Relaxed structures: CeTe

Biaxial strain was applied to CeTe in the (001) plane. Positive strain is tensile. The atoms and the rest of the lattice relaxed, so that the only stress is the imposed one.

CeTe (Fm-3m), spin-polarized, relaxed in PBEsol (VASP):
{"group": "Fm-3m", "cell": {"a": 6.233}, "sites": [["Ce", "4a", 0, 0, 0], ["Te", "4b", 0, 0, 0.5]]}

CeTe (Fm-3m), -1.5% biaxial strain in the (001) plane, spin-polarized, relaxed in PBEsol (VASP):
{"group": "I4/mmm", "cell": {"a": 4.341, "c": 6.235}, "sites": [["Ce", "2a", 0, 0, 0], ["Te", "2b", 0, 0, 0.5]]}

CeTe (Fm-3m), -0.75% biaxial strain in the (001) plane, spin-polarized, relaxed in PBEsol (VASP):
{"group": "I4/mmm", "cell": {"a": 4.374, "c": 6.234}, "sites": [["Ce", "2a", 0, 0, 0], ["Te", "2b", 0, 0, 0.5]]}

CeTe (Fm-3m), +0.75% biaxial strain in the (001) plane, spin-polarized, relaxed in PBEsol (VASP):
{"group": "I4/mmm", "cell": {"a": 4.44, "c": 6.23}, "sites": [["Ce", "2a", 0, 0, 0], ["Te", "2b", 0, 0, 0.5]]}

CeTe (Fm-3m), +1.5% biaxial strain in the (001) plane, spin-polarized, relaxed in PBEsol (VASP):
{"group": "I4/mmm", "cell": {"a": 4.473, "c": 6.228}, "sites": [["Ce", "2a", 0, 0, 0], ["Te", "2b", 0, 0, 0.5]]}

CeTe (Fm-3m), +1.5% biaxial strain in the (001) plane, other dimensions held, spin-polarized, relaxed in PBEsol (VASP):
{"group": "I4/mmm", "cell": {"a": 4.473, "c": 6.232}, "sites": [["Ce", "2a", 0, 0, 0], ["Te", "2b", 0, 0, 0.5]]}
